Computed properties of KAgBr2 (Pmmm)

This crystal was derived from KBr (Fm-3m) by making a 3 + 3 superlattice of K and Ag (110) planes.

How was it computed?
Structure relaxed by PBEsol in the program VASP. Also run on that structure: TPSS (Quantum ESPRESSO). Relaxed separately: the machine-learned potential PET-OMat-S+D3(BJ).

Computing times, on virtual CPUs of a shared Intel Xeon server
Method | k-points | One run
PBEsol (VASP) | 6×4×2 | not given
TPSS (Quantum ESPRESSO) | 6×4×2 | 4.4 min on 8 CPUs
PET-OMat-S+D3(BJ) | n/a | under 1 s on 1 CPU
One run is the wall time to compute the 12-atom cell from scratch, at fixed geometry with those k-points, plus any analysis of its bands, orbitals and charges, which differs between methods.

A machine-learned potential finds that this structure, once disturbed, distorts and gains at least 25 meV per atom. The formation energy's elemental references include the Br2 molecule.

Where are the atoms?
The crystal is orthorhombic (Pmmm). Its primitive cell in POSCAR format:
KAgBr2
1.0
4.2045 0 0
0 6.236 0
0 0 12.9718
Ag K Br
3 3 6
Direct
0 0 0.0197
0 0 0.3137
0.5 0.5 0.1667
0 0 0.6667
0.5 0.5 0.48
0.5 0.5 0.8534
0 0.5 0.0289
0 0.5 0.3044
0 0.5 0.6667
0.5 0 0.1667
0.5 0 0.4643
0.5 0 0.869

K has 6 Br at 3.10 to 3.36 Å; Ag has 6 Br at 2.76 to 3.12 Å.

What is known of its stability?
At 0 K, PBEsol finds it unstable, with imaginary vibration at the zone centre (down to 49i cm⁻¹).

What does the calculation predict?
Property | Method and value
Band gap (eV) | PBEsol gives 1.43, TPSS gives 1.77
Formation energy (eV/atom) | PBEsol gives −1.075, PET-OMat-S+D3(BJ) gives −1.206
Volume per atom (Å³) | PBEsol gives 28.34, PET-OMat-S+D3(BJ) gives 28.90
Harmonic-mean electron mass (m_e) | PBEsol gives 0.296
Long-wavelength refractive index | PBEsol gives 1.99

In PBEsol the gap is nearly direct in this ordered cell; the valence edge is mainly Ag d and Br p; the conduction edge is mainly Ag s and Br s.